Relaxed structures: BaPd4SnP2

One point defect at a time was put into BaPd4SnP2: Pd vacancy; Pd-on-Sn antisite; Ba vacancy. The perfect cell has 32 atoms. Its lattice was held, and the atoms relaxed.

BaPd4SnP2 (P4/mmm), relaxed in r2SCAN:
{"group": "P4/mmm", "cell": {"a": 4.08, "c": 9.841}, "sites": [["Ba", "1a", 0, 0, 0], ["P", "2h", 0.5, 0.5, 0.1935], ["Pd", "4i", 0, 0.5, 0.3145], ["Sn", "1b", 0, 0, 0.5]]}

BaPd4SnP2 (P4/mmm), relaxed in PBEsol:
{"group": "P4/mmm", "cell": {"a": 4.03, "c": 9.758}, "sites": [["Ba", "1a", 0, 0, 0], ["P", "2h", 0.5, 0.5, 0.1881], ["Pd", "4i", 0, 0.5, 0.3117], ["Sn", "1b", 0, 0, 0.5]]}

A neutral Pd vacancy in BaPd4SnP2 (P4/mmm), 32-atom cell, relaxed in r2SCAN:
{"group": "Imm2", "cell": {"a": 8.16, "b": 8.16, "c": 19.681}, "sites": [["Ba", "4c", 0.2458, 0.5, 0.2532], ["Ba", "4c", 0.2484, 0, 0.2495], ["P", "4d", 0, 0.2441, 0.151], ["P", "4d", 0, 0.2488, 0.8467], ["P", "4d", 0, 0.2519, 0.6544], ["P", "4d", 0, 0.2694, 0.3557], ["Pd", "2a", 0, 0, 0.0851], ["Pd", "2a", 0, 0, 0.4005], ["Pd", "2a", 0, 0, 0.5967], ["Pd", "2a", 0, 0, 0.9088], ["Pd", "2b", 0, 0.5, 0.0948], ["Pd", "2b", 0, 0.5, 0.5923], ["Pd", "2b", 0, 0.5, 0.9065], ["Pd", "8e", 0.2475, 0.2551, 0.9083], ["Pd", "8e", 0.249, 0.2531, 0.5913], ["Sn", "4c", 0.2338, 0.5, 0.4946], ["Sn", "4c", 0.2468, 0, 0.5006]]}

A neutral Pd vacancy in BaPd4SnP2 (P4/mmm), 32-atom cell, relaxed in PBEsol:
{"group": "Imm2", "cell": {"a": 8.061, "b": 8.061, "c": 19.517}, "sites": [["Ba", "4c", 0.2454, 0, 0.2531], ["Ba", "4c", 0.2469, 0.5, 0.2493], ["P", "4d", 0, 0.2213, 0.3555], ["P", "4d", 0, 0.2484, 0.6573], ["P", "4d", 0, 0.2526, 0.844], ["P", "4d", 0, 0.2584, 0.1527], ["Pd", "2a", 0, 0, 0.0968], ["Pd", "2a", 0, 0, 0.5941], ["Pd", "2a", 0, 0, 0.9043], ["Pd", "2b", 0, 0.5, 0.0837], ["Pd", "2b", 0, 0.5, 0.3987], ["Pd", "2b", 0, 0.5, 0.5977], ["Pd", "2b", 0, 0.5, 0.9087], ["Pd", "8e", 0.2469, 0.2433, 0.9068], ["Pd", "8e", 0.2485, 0.247, 0.5926], ["Sn", "4c", 0.2291, 0, 0.4936], ["Sn", "4c", 0.2478, 0.5, 0.5007]]}

A neutral Pd-on-Sn antisite in BaPd4SnP2 (P4/mmm), 32-atom cell, relaxed in r2SCAN:
{"group": "I4/mmm", "cell": {"a": 8.16, "c": 19.681}, "sites": [["Ba", "4d", 0, 0.5, 0.25], ["Ba", "4e", 0, 0, 0.2501], ["P", "16m", 0.2462, 0.2462, 0.1523], ["Pd", "2a", 0, 0, 0], ["Pd", "16n", 0, 0.2489, 0.0917], ["Pd", "16n", 0, 0.2491, 0.4067], ["Sn", "2b", 0, 0, 0.5], ["Sn", "4c", 0, 0.5, 0]]}

A neutral Pd-on-Sn antisite in BaPd4SnP2 (P4/mmm), 32-atom cell, relaxed in PBEsol:
{"group": "I4/mmm", "cell": {"a": 8.061, "c": 19.517}, "sites": [["Ba", "4d", 0, 0.5, 0.25], ["Ba", "4e", 0, 0, 0.2503], ["P", "16m", 0.2461, 0.2461, 0.1546], ["Pd", "2a", 0, 0, 0], ["Pd", "16n", 0, 0.2473, 0.0924], ["Pd", "16n", 0, 0.2495, 0.4051], ["Sn", "2b", 0, 0, 0.5], ["Sn", "4c", 0, 0.5, 0]]}

A neutral Ba vacancy in BaPd4SnP2 (P4/mmm), 32-atom cell, relaxed in r2SCAN:
{"group": "I4/mmm", "cell": {"a": 8.16, "c": 19.681}, "sites": [["Ba", "2b", 0, 0, 0.5], ["Ba", "4c", 0, 0.5, 0], ["P", "16m", 0.2481, 0.2481, 0.403], ["Pd", "16n", 0, 0.2498, 0.3417], ["Pd", "16n", 0, 0.2499, 0.1559], ["Sn", "4d", 0, 0.5, 0.25], ["Sn", "4e", 0, 0, 0.2489]]}

A neutral Ba vacancy in BaPd4SnP2 (P4/mmm), 32-atom cell, relaxed in PBEsol:
{"group": "I4/mmm", "cell": {"a": 8.061, "c": 19.517}, "sites": [["Ba", "2b", 0, 0, 0.5], ["Ba", "4c", 0, 0.5, 0], ["P", "16m", 0.2486, 0.2486, 0.4059], ["Pd", "16n", 0, 0.2497, 0.3434], ["Pd", "16n", 0, 0.25, 0.1546], ["Sn", "4d", 0, 0.5, 0.25], ["Sn", "4e", 0, 0, 0.249]]}
